Relaxed structures: Hf2Au

The amount of Nb in Hf2Au was varied, by putting it in place of one Hf atom in cells of 27, 15 and 6 atoms. In each cell the atoms and the lattice relaxed.

Nb substituting for Hf in Hf2Au (I4/mmm), 5.56% Nb, relaxed in PBE (Quantum ESPRESSO):
{"group": "I4mm", "cell": {"a": 9.74, "c": 11.683}, "sites": [["Au", "2a", 0, 0, 0.01], ["Au", "8c", 0.1635, 0.1635, 0.4956], ["Au", "8d", 0, 0.3352, 0.002], ["Hf", "2a", 0, 0, 0.3343], ["Hf", "8c", 0.1653, 0.1653, 0.8395], ["Hf", "8c", 0.1688, 0.1688, 0.1618], ["Hf", "8d", 0, 0.3295, 0.6612], ["Hf", "8d", 0, 0.3352, 0.3362], ["Nb", "2a", 0, 0, 0.6703]]}

Nb substituting for Hf in Hf2Au (I4/mmm), 10% Nb, relaxed in PBE (Quantum ESPRESSO):
{"group": "I4", "cell": {"a": 7.257, "c": 11.646}, "sites": [["Au", "2a", 0, 0, 0.5894], ["Au", "8c", 0.0993, 0.7042, 0.1025], ["Hf", "2a", 0, 0, 0.2652], ["Hf", "8c", 0.0988, 0.7018, 0.7619], ["Hf", "8c", 0.1026, 0.697, 0.4393], ["Nb", "2a", 0, 0, 0.9304]]}

Nb substituting for Hf in Hf2Au (I4/mmm), 25% Nb, relaxed in PBE (Quantum ESPRESSO):
6
Lattice="3.1456 3.1456 0 3.156 -3.156 0 1.5728 1.5728 -6.0505" pbc="T T T"
Au 4.724 1.568 -6.017
Hf 3.146 3.146 -4.146
Nb 3.151 -0.005 -4.023
Hf 1.573 1.573 -1.984
Hf 4.724 1.568 -1.966
Au 3.146 3.146 -0.016
